Relaxed structures: MnHgSe2

A uniaxial stress strained MnHgSe2 along [001]. Positive strain is tensile. Indices refer to the conventional cell of the ordered crystal (Cm). On the cubic axes of the simpler crystal in which Mn and Hg aren't told apart, [001] is of the type <211>. The atoms and the rest of the lattice relaxed, so that the only stress is the imposed one.

MnHgSe2 (Cm), spin-polarized, relaxed in PBE:
{"group": "Cm", "cell": {"a": 7.353, "b": 4.307, "c": 7.381, "beta": 109.32}, "sites": [["Hg", "2a", 0.4969, 0, 0.4933], ["Mn", "2a", 0.0023, 0, 0.0064], ["Se", "2a", 0.368, 0, 0.1058], ["Se", "2a", 0.3828, 0.5, 0.6445]]}

MnHgSe2 (Cm), +1% uniaxial strain along [001], spin-polarized, relaxed in PBE:
{"group": "Cm", "cell": {"a": 7.361, "b": 4.287, "c": 7.455, "beta": 109.87}, "sites": [["Hg", "2a", 0.4962, 0, 0.4925], ["Mn", "2a", 0.002, 0, 0.0053], ["Se", "2a", 0.3687, 0, 0.107], ["Se", "2a", 0.3831, 0.5, 0.6452]]}

MnHgSe2 (Cm), +2% uniaxial strain along [001], spin-polarized, relaxed in PBE:
{"group": "Cm", "cell": {"a": 7.369, "b": 4.267, "c": 7.529, "beta": 110.42}, "sites": [["Hg", "2a", 0.0044, 0.5, 0.5083], ["Mn", "2a", 0.4984, 0.5, 0.9958], ["Se", "2a", 0.1165, 0, 0.3542], ["Se", "2a", 0.1307, 0.5, 0.8918]]}

MnHgSe2 (Cm), +3% uniaxial strain along [001], spin-polarized, relaxed in PBE:
{"group": "Cm", "cell": {"a": 7.375, "b": 4.247, "c": 7.603, "beta": 110.96}, "sites": [["Hg", "2a", 0.005, 0.5, 0.509], ["Mn", "2a", 0.4989, 0.5, 0.9969], ["Se", "2a", 0.116, 0, 0.3535], ["Se", "2a", 0.1301, 0.5, 0.8906]]}

MnHgSe2 (Cm), +3% uniaxial strain along [001], other dimensions held, spin-polarized, relaxed in PBE:
{"group": "Cm", "cell": {"a": 7.377, "b": 4.307, "c": 7.603, "beta": 109.85}, "sites": [["Hg", "2a", 0.0042, 0.5, 0.5081], ["Mn", "2a", 0.4993, 0.5, 0.9973], ["Se", "2a", 0.1162, 0, 0.3542], ["Se", "2a", 0.1303, 0.5, 0.8904]]}
